Relaxed structures: TaNbO5

In TaNbO5, every Nb atom was replaced by V or Sb. Each began in the structure of TaNbO5, and the atoms and the lattice relaxed within its symmetry.

TaNbO5 (P2/m), relaxed in PBE (CP2K):
{"group": "P2/m", "cell": {"a": 5.728, "b": 3.593, "c": 12.095, "beta": 90.36}, "sites": [["Nb", "2n", 0.349, 0.5, 0.6422], ["O", "1b", 0, 0.5, 0], ["O", "1h", 0.5, 0.5, 0.5], ["O", "2m", 0.2346, 0, 0.6162], ["O", "2m", 0.2579, 0, 0.1181], ["O", "2n", 0.1015, 0.5, 0.7691], ["O", "2n", 0.3978, 0.5, 0.2669], ["Ta", "2n", 0.1493, 0.5, 0.1418]]}

TaVO5 (P2/m), relaxed in PBE (CP2K) (doubtful: it relaxed to a cell whose proportions differ from the given one's by over 8%):
{"group": "P2/m", "cell": {"a": 5.465, "b": 3.449, "c": 11.901, "beta": 91.27}, "sites": [["O", "1b", 0, 0.5, 0], ["O", "1h", 0.5, 0.5, 0.5], ["O", "2m", 0.2592, 0, 0.3791], ["O", "2m", 0.2921, 0, 0.8827], ["O", "2n", 0.1133, 0.5, 0.2333], ["O", "2n", 0.3902, 0.5, 0.7188], ["Ta", "2n", 0.1521, 0.5, 0.8571], ["V", "2n", 0.3638, 0.5, 0.3613]]}

TaSbO5 (P2/m), unstable to distortion according to a learned potential, relaxed in r2SCAN (VASP):
{"group": "P2/m", "cell": {"a": 3.847, "b": 3.811, "c": 13.002, "beta": 93.44}, "sites": [["O", "1b", 0, 0.5, 0], ["O", "1h", 0.5, 0.5, 0.5], ["O", "2m", 0.128, 0, 0.8615], ["O", "2m", 0.4612, 0, 0.3464], ["O", "2n", 0.0414, 0.5, 0.6878], ["O", "2n", 0.4283, 0.5, 0.1907], ["Sb", "2n", 0.4679, 0.5, 0.354], ["Ta", "2n", 0.0643, 0.5, 0.8554]]}

TaVO5 (P2/m), held on the lattice of TaNbO5, relaxed in r2SCAN (VASP) (doubtful):
{"group": "P2/m", "cell": {"a": 5.577, "b": 3.557, "c": 12.169, "beta": 90.02}, "sites": [["O", "1b", 0, 0.5, 0], ["O", "1h", 0.5, 0.5, 0.5], ["O", "2m", 0.2189, 0, 0.1384], ["O", "2m", 0.3342, 0, 0.6344], ["O", "2n", 0.1828, 0.5, 0.7699], ["O", "2n", 0.3253, 0.5, 0.2906], ["Ta", "2n", 0.0931, 0.5, 0.1525], ["V", "2n", 0.4157, 0.5, 0.6424]]}

TaVO5 (P2/m), held on the lattice of TaNbO5, relaxed in PBEsol (VASP):
{"group": "P2/m", "cell": {"a": 5.682, "b": 3.558, "c": 11.977, "beta": 90.06}, "sites": [["O", "1b", 0, 0.5, 0], ["O", "1h", 0.5, 0.5, 0.5], ["O", "2m", 0.2198, 0, 0.8635], ["O", "2m", 0.3351, 0, 0.366], ["O", "2n", 0.1696, 0.5, 0.2352], ["O", "2n", 0.3384, 0.5, 0.7138], ["Ta", "2n", 0.0986, 0.5, 0.8466], ["V", "2n", 0.4103, 0.5, 0.3567]]}

TaVO5 (P2/m), held on the lattice of TaNbO5, relaxed in PBE (CP2K):
{"group": "P2/m", "cell": {"a": 5.731, "b": 3.598, "c": 12.136, "beta": 90.38}, "sites": [["O", "1b", 0, 0.5, 0], ["O", "1h", 0.5, 0.5, 0.5], ["O", "2m", 0.2049, 0, 0.1398], ["O", "2m", 0.3354, 0, 0.6349], ["O", "2n", 0.1721, 0.5, 0.7685], ["O", "2n", 0.3353, 0.5, 0.2864], ["Ta", "2n", 0.0914, 0.5, 0.1526], ["V", "2n", 0.4141, 0.5, 0.6432]]}
